Relaxed structures: ScGa3O6

One point defect at a time was put into ScGa3O6: O vacancy (next to 3 Ga); O vacancy (next to 2 Ga and 1 Sc); Ga vacancy (site 1 of 3). The perfect cell has 30 atoms. Its lattice was held, and the atoms relaxed.

A neutral O vacancy (next to 3 Ga) in ScGa3O6 (Cm), 30-atom cell, relaxed in PBE:
29
Lattice="1.5175 3.1041 -6.354 -5.6638 4.6561 0.2708 5.6638 4.6561 -0.2708" pbc="T T T"
O 3.797 9.274 -5.846
O 3.628 6.222 -5.694
O -1.948 7.842 -5.487
Sc 5.391 7.791 -5.508
Sc -0.334 6.186 -5.243
Sc -0.223 9.301 -5.238
O 1.018 7.738 -4.961
O 1 4.676 -4.917
O 1.014 10.876 -4.932
Ga 2.731 4.662 -4.248
Ga 2.651 7.685 -4.13
Ga -3.142 6.241 -3.651
O 4.533 7.794 -3.606
O -1.21 6.189 -3.354
O -1.071 9.304 -3.346
O 2.463 3.185 -2.892
O 2.502 6.159 -2.924
O -3.244 4.613 -2.621
Ga 4.444 6.2 -2.248
Ga -1.312 4.653 -2.022
Ga -1.22 7.765 -1.981
O 0.646 1.627 -1.501
O 0.635 7.67 -1.468
Ga 1.447 5.968 -1.195
Ga 1.364 3.362 -1.134
O 4.029 4.641 -1.135
O -1.603 3.152 -0.871
Ga -4.181 4.645 -0.864
O -1.635 6.17 -0.883

A neutral O vacancy (next to 2 Ga and 1 Sc) in ScGa3O6 (Cm), 30-atom cell, relaxed in PBE:
29
Lattice="1.5175 3.1041 -6.354 -5.6638 4.6561 0.2708 5.6638 4.6561 -0.2708" pbc="T T T"
O 3.836 9.155 -5.865
O 3.629 6.247 -5.657
Sc 5.433 7.723 -5.551
Sc -0.318 6.158 -5.161
O -2.154 7.679 -5.184
Sc -0.251 9.263 -5.129
O 0.98 4.636 -4.995
O 0.972 7.696 -4.974
O 0.992 10.817 -4.998
Ga 2.712 7.763 -4.318
Ga 2.661 4.62 -4.181
Ga -3.01 6.331 -3.818
O 4.635 7.804 -3.653
O 4.561 4.724 -3.512
O -1.096 6.281 -3.157
O 2.485 9.295 -3.147
O 2.517 6.198 -2.989
O 2.335 3.162 -2.926
Ga 4.497 6.362 -2.387
Ga -1.278 4.685 -2.008
Ga -1.238 8.008 -1.742
O 0.576 1.553 -1.373
O 0.55 4.715 -1.375
O 0.713 7.858 -1.408
Ga 1.609 6.263 -1.266
Ga 1.56 3.14 -1.144
O -1.847 3.068 -0.882
Ga -3.915 4.738 -0.836
O -2.274 5.798 -0.711

A neutral Ga vacancy (site 1 of 3) in ScGa3O6 (Cm), 30-atom cell, spin-polarized, relaxed in PBE:
29
Lattice="1.5175 3.1041 -6.354 -5.6638 4.6561 0.2708 5.6638 4.6561 -0.2708" pbc="T T T"
O 3.716 6.383 -5.698
O 3.595 9.349 -5.655
O -1.847 7.662 -5.574
Sc 5.486 7.754 -5.509
Sc -0.271 6.276 -5.227
Sc -0.48 9.322 -5.125
O 1.047 4.714 -5.045
O 0.986 7.829 -5.01
O 0.98 10.818 -4.962
Ga 2.726 7.651 -4.337
Ga -2.983 6.127 -3.981
O 4.617 7.762 -3.627
O -1.085 6.208 -3.343
O -0.882 9.322 -3.193
O 2.496 6.413 -2.8
O 2.494 2.827 -2.747
O -3.178 4.61 -2.696
Ga 4.409 6.153 -2.308
Ga -1.252 4.639 -2.088
Ga -1.265 7.837 -2.028
O 0.568 4.663 -1.479
O 0.528 7.761 -1.341
O 0.527 1.543 -1.194
Ga 1.55 3.126 -1.099
O 3.728 4.688 -1.138
Ga 1.539 6.211 -1.124
Ga -4.087 4.639 -0.963
O -1.746 3.063 -0.912
O -1.859 6.24 -0.898
